Relaxed structures: Zn5SeTe4

Films of Zn5SeTe4 with (100) faces were cut to different thicknesses. Each has the bulk's composition, and bare surfaces. Indices refer to the conventional cell of the ordered crystal (I-4). On the cubic axes of the simpler crystal in which Se and Te aren't told apart, (100) is of the type {310}. The in-plane lattice was held at the bulk's, and all atoms relaxed.

The (100) surface of Zn5SeTe4 (I-4), 4.7 Å film, relaxed in PBEsol (Quantum ESPRESSO):
10
Lattice="5.9814 0 0 0 9.457 0 0 0 16.8496" pbc="T T F"
Te 1.814 6.009 6.432
Te 4.383 2.78 7.091
Zn 0.14 7.043 8.005
Zn 2.788 7.771 8.087
Se 1.095 0 8.425
Zn 3.085 4.729 8.425
Zn 2.788 1.686 8.762
Zn 0.14 2.414 8.845
Te 4.383 6.677 9.758
Te 1.814 3.448 10.417

The (100) surface of Zn5SeTe4 (I-4), 9.5 Å film, relaxed in PBEsol (Quantum ESPRESSO):
20
Lattice="5.9814 0 0 0 9.457 0 0 0 21.5784" pbc="T T F"
Te 1.409 5.505 6.239
Te 4.7 2.914 7.161
Zn 2.944 1.293 7.781
Zn 0.495 7.202 7.786
Zn 2.98 4.753 8.109
Se 1.295 9.393 8.671
Zn 5.82 1.949 9.333
Te 4.385 6.709 9.275
Te 1.512 3.773 10.217
Zn 2.871 8.561 10.434
Zn 5.862 5.624 11.144
Te 4.503 0.955 11.362
Zn 2.829 2.779 12.245
Te 1.394 7.477 12.303
Se 4.286 4.793 12.908
Zn 5.971 9.432 13.47
Zn 5.935 3.435 13.798
Zn 3.485 6.984 13.792
Te 1.71 1.815 14.417
Te 4.4 8.681 15.339

The (100) surface of Zn5SeTe4 (I-4), 14.2 Å film, relaxed in PBEsol (Quantum ESPRESSO):
30
Lattice="5.9814 0 0 0 9.457 0 0 0 26.3072" pbc="T T F"
Te 1.453 5.53 6.21
Te 4.729 2.94 7.176
Zn 2.966 1.307 7.749
Zn 0.467 7.147 7.795
Zn 2.968 4.757 8.117
Se 1.298 9.391 8.592
Zn 5.911 1.969 9.321
Te 4.413 6.647 9.345
Te 1.544 3.826 10.243
Zn 2.874 8.55 10.329
Te 4.437 0.986 11.256
Zn 5.85 5.597 11.288
Zn 3.02 2.974 12.23
Te 1.443 7.489 12.236
Zn 5.971 0 13.154
Se 4.48 4.729 13.154
Te 1.443 1.968 14.071
Zn 3.02 6.483 14.077
Zn 5.85 3.86 15.02
Te 4.437 8.471 15.051
Zn 2.874 0.907 15.978
Te 1.544 5.631 16.064
Te 4.413 2.81 16.962
Zn 5.911 7.488 16.986
Se 1.298 0.066 17.716
Zn 2.968 4.7 18.191
Zn 0.467 2.31 18.512
Zn 2.966 8.15 18.558
Te 4.729 6.517 19.131
Te 1.453 3.927 20.097

The (100) surface of Zn5SeTe4 (I-4), 18.9 Å film, relaxed in PBEsol (Quantum ESPRESSO):
40
Lattice="5.9814 0 0 0 9.457 0 0 0 31.036" pbc="T T F"
Te 1.462 5.518 6.217
Te 4.738 2.942 7.162
Zn 2.974 1.308 7.733
Zn 0.476 7.147 7.789
Zn 2.983 4.752 8.122
Se 1.306 9.392 8.579
Zn 5.917 1.97 9.305
Te 4.425 6.649 9.343
Te 1.55 3.817 10.247
Zn 2.88 8.554 10.32
Te 4.444 0.991 11.241
Zn 5.87 5.601 11.283
Zn 3.01 2.954 12.242
Te 1.46 7.497 12.237
Zn 5.964 0.003 13.142
Se 4.474 4.726 13.131
Te 1.462 1.931 14.104
Zn 3.078 6.518 14.07
Zn 5.851 3.829 14.96
Te 4.46 8.517 15.069
Te 1.47 5.669 15.967
Zn 2.861 0.899 16.076
Te 4.453 2.797 16.932
Zn 0.087 7.667 16.966
Se 1.484 0.003 17.905
Zn 2.974 4.725 17.894
Zn 0.019 1.775 18.794
Te 4.451 6.688 18.799
Te 1.453 3.737 19.795
Zn 2.879 8.584 19.753
Zn 5.871 5.631 20.716
Te 4.54 0.912 20.789
Zn 2.926 2.758 21.731
Te 1.434 7.537 21.693
Se 4.297 4.793 22.457
Zn 5.974 9.433 22.914
Zn 3.467 7.039 23.247
Zn 5.965 3.421 23.303
Te 1.748 1.787 23.874
Te 4.453 8.668 24.819
